Relaxed structures: SnGe5Se5Te

In SnGe5Se5Te, every Ge atom was replaced by Zn or Pb. Each began in the structure of SnGe5Se5Te, and the atoms and the lattice relaxed within its symmetry.

SnGe5Se5Te (P3m1), relaxed in PBEsol (GPAW):
{"group": "P3m1", "cell": {"a": 4.003, "c": 19.999}, "sites": [["Ge", "1a", 0, 0, 0.0079], ["Ge", "1a", 0, 0, 0.4854], ["Ge", "1b", "1/3", "2/3", 0.1668], ["Ge", "1c", "2/3", "1/3", 0.3261], ["Ge", "1c", "2/3", "1/3", 0.8284], ["Se", "1a", 0, 0, 0.2562], ["Se", "1a", 0, 0, 0.7589], ["Se", "1b", "1/3", "2/3", 0.4156], ["Se", "1c", "2/3", "1/3", 0.0967], ["Se", "1c", "2/3", "1/3", 0.5746], ["Sn", "1b", "1/3", "2/3", 0.657], ["Te", "1b", "1/3", "2/3", 0.9265]]}

SnGe5Se5Te (P3m1), relaxed in optB88-vdW (VASP):
{"group": "P3m1", "cell": {"a": 4.087, "c": 20.98}, "sites": [["Ge", "1a", 0, 0, 0.0042], ["Ge", "1a", 0, 0, 0.4841], ["Ge", "1b", "1/3", "2/3", 0.1639], ["Ge", "1c", "2/3", "1/3", 0.324], ["Ge", "1c", "2/3", "1/3", 0.8249], ["Se", "1a", 0, 0, 0.2589], ["Se", "1a", 0, 0, 0.7602], ["Se", "1b", "1/3", "2/3", 0.4192], ["Se", "1c", "2/3", "1/3", 0.0987], ["Se", "1c", "2/3", "1/3", 0.579], ["Sn", "1b", "1/3", "2/3", 0.655], ["Te", "1b", "1/3", "2/3", 0.9278]]}

SnZn5Se5Te (P3m1), relaxed in PBEsol (GPAW):
{"group": "P3m1", "cell": {"a": 4.024, "c": 20.45}, "sites": [["Se", "1a", 0, 0, 0.2978], ["Se", "1a", 0, 0, 0.8114], ["Se", "1b", "1/3", "2/3", 0.4575], ["Se", "1c", "2/3", "1/3", 0.1397], ["Se", "1c", "2/3", "1/3", 0.5886], ["Sn", "1b", "1/3", "2/3", 0.6598], ["Te", "1b", "1/3", "2/3", 0.9623], ["Zn", "1a", 0, 0, 0.0134], ["Zn", "1a", 0, 0, 0.4232], ["Zn", "1b", "1/3", "2/3", 0.0995], ["Zn", "1c", "2/3", "1/3", 0.2655], ["Zn", "1c", "2/3", "1/3", 0.7814]]}

SnZn5Se5Te (P3m1), relaxed in optB88-vdW (VASP):
{"group": "P3m1", "cell": {"a": 4.099, "c": 21.082}, "sites": [["Se", "1a", 0, 0, 0.2967], ["Se", "1a", 0, 0, 0.8126], ["Se", "1b", "1/3", "2/3", 0.4546], ["Se", "1c", "2/3", "1/3", 0.1403], ["Se", "1c", "2/3", "1/3", 0.5872], ["Sn", "1b", "1/3", "2/3", 0.6565], ["Te", "1b", "1/3", "2/3", 0.9636], ["Zn", "1a", 0, 0, 0.011], ["Zn", "1a", 0, 0, 0.4225], ["Zn", "1b", "1/3", "2/3", 0.1029], ["Zn", "1c", "2/3", "1/3", 0.2662], ["Zn", "1c", "2/3", "1/3", 0.786]]}

SnPb5Se5Te (P3m1), relaxed in PBEsol (GPAW):
{"group": "P3m1", "cell": {"a": 4.327, "c": 21.233}, "sites": [["Pb", "1a", 0, 0, 0.007], ["Pb", "1a", 0, 0, 0.5007], ["Pb", "1b", "1/3", "2/3", 0.1712], ["Pb", "1c", "2/3", "1/3", 0.3359], ["Pb", "1c", "2/3", "1/3", 0.821], ["Se", "1a", 0, 0, 0.2545], ["Se", "1a", 0, 0, 0.7398], ["Se", "1b", "1/3", "2/3", 0.4195], ["Se", "1c", "2/3", "1/3", 0.0897], ["Se", "1c", "2/3", "1/3", 0.5849], ["Sn", "1b", "1/3", "2/3", 0.6611], ["Te", "1b", "1/3", "2/3", 0.9147]]}

SnPb5Se5Te (P3m1), relaxed in optB88-vdW (VASP):
{"group": "P3m1", "cell": {"a": 4.403, "c": 21.602}, "sites": [["Pb", "1a", 0, 0, 0.0077], ["Pb", "1a", 0, 0, 0.5005], ["Pb", "1b", "1/3", "2/3", 0.1717], ["Pb", "1c", "2/3", "1/3", 0.336], ["Pb", "1c", "2/3", "1/3", 0.8216], ["Se", "1a", 0, 0, 0.2542], ["Se", "1a", 0, 0, 0.74], ["Se", "1b", "1/3", "2/3", 0.4188], ["Se", "1c", "2/3", "1/3", 0.0897], ["Se", "1c", "2/3", "1/3", 0.5838], ["Sn", "1b", "1/3", "2/3", 0.6612], ["Te", "1b", "1/3", "2/3", 0.9149]]}
